Relaxed structures: NaGe2N3

A uniaxial stress strained NaGe2N3 along [010]. Positive strain is tensile. Indices refer to the conventional cell of the ordered crystal (Cmc21). The atoms and the rest of the lattice relaxed, so that the only stress is the imposed one.

NaGe2N3 (Cmc21), -0.75% uniaxial strain along [010], relaxed in PBE:
{"group": "Cmc2_1", "cell": {"a": 9.985, "b": 5.806, "c": 5.197}, "sites": [["Ge", "8b", 0.1676, 0.1569, 0.9753], ["N", "4a", 0, 0.2594, 0.0466], ["N", "8b", 0.2079, 0.1337, 0.6201], ["Na", "4a", 0, 0.3371, 0.5046]]}

NaGe2N3 (Cmc21), -1.5% uniaxial strain along [010], relaxed in PBE:
{"group": "Cmc2_1", "cell": {"a": 10.009, "b": 5.762, "c": 5.204}, "sites": [["Ge", "8b", 0.1674, 0.1575, 0.0248], ["N", "4a", 0, 0.2595, 0.9534], ["N", "8b", 0.2075, 0.1344, 0.3795], ["Na", "4a", 0, 0.3354, 0.4959]]}

NaGe2N3 (Cmc21), -2.25% uniaxial strain along [010], relaxed in PBE:
{"group": "Cmc2_1", "cell": {"a": 10.035, "b": 5.718, "c": 5.21}, "sites": [["Ge", "8b", 0.1672, 0.1581, 0.0249], ["N", "4a", 0, 0.2597, 0.9534], ["N", "8b", 0.2072, 0.1351, 0.3792], ["Na", "4a", 0, 0.3336, 0.4964]]}

NaGe2N3 (Cmc21), -2.25% uniaxial strain along [010], other dimensions held, relaxed in PBE:
{"group": "Cmc2_1", "cell": {"a": 9.961, "b": 5.718, "c": 5.19}, "sites": [["Ge", "8b", 0.1672, 0.158, 0.0251], ["N", "4a", 0, 0.2611, 0.9518], ["N", "8b", 0.2067, 0.1351, 0.38], ["Na", "4a", 0, 0.3346, 0.496]]}
